Sn2C9Si5 (R3m)

This crystal was modelled from Sn2Ge9Si5 (R3m; itself made from Ge by substitution) by replacing Ge by C.

How was it computed?
VASP relaxed the cell in r2SCAN, with PBE PAW potentials (C, Si, Sn_d), a 520 eV cutoff, Gaussian smearing of 0.1 eV. A copy was also relaxed with PBEsol (Quantum ESPRESSO).

Computing times, on virtual CPUs of a shared Intel Xeon server
Method | k-points | One run
r2SCAN (VASP) | 10×10×10 | not given
PBEsol (Quantum ESPRESSO) | 10×10×10 | 6.6 min on 16 CPUs
One run is the wall time to compute the 16-atom cell from scratch, at fixed geometry with those k-points, plus any analysis of its bands, orbitals and charges, which differs between methods.

An atom moved by 1.1 Å as the cell relaxed, so its bonds may not be those that it was built with. A machine-learned potential finds that this structure, once disturbed, distorts and gains at least 229 meV per atom. In a related crystal, the density of states within 0.4 eV of E_F still moved on a denser k-mesh. The formation energy's elemental references include diamond-cubic C. The density of states is a broadened average over interpolated bands, and can be 20% or more from the value at the Fermi level itself.

What does the calculation predict?
Method | Formation energy (eV/atom) | Volume per atom (Å³) | Density of states within 0.4 eV of E_F (states/eV per atom)
r2SCAN | 0.811 | 11.43 | 0.12
PBEsol | 0.792 | 11.33 | 0.17

It has no band gap in r2SCAN.

What is known of its stability?
At 0 K, the machine-learned potential PET-OMat-S finds it unstable, with imaginary vibration in a supercell of 64 atoms (down to 217i cm⁻¹). In r2SCAN it is unstable against its elements.

Where are the atoms?
data_Sn2C9Si5
_symmetry_space_group_name_H-M 'R3m'
_symmetry_Int_Tables_number 160
_cell_length_a 3.063
_cell_length_b 3.063
_cell_length_c 67.486
_cell_angle_alpha 90
_cell_angle_beta 90
_cell_angle_gamma 120
loop_
_atom_site_label
_atom_site_fract_x
_atom_site_fract_y
_atom_site_fract_z
Si1 0 0 0.6523
Si2 0 0 0.8758
Si3 0 0 0.1402
Si4 0 0 0.7791
Si5 0 0 0.4082
C1 0 0 0.9958
C2 0 0 0.6254
C3 0 0 0.2446
C4 0 0 0.9038
C5 0 0 0.5332
C6 0 0 0.5102
C7 0 0 0.1687
C8 0 0 0.7492
C9 0 0 0.018
Sn1 0 0 0.2771
Sn2 0 0 0.3684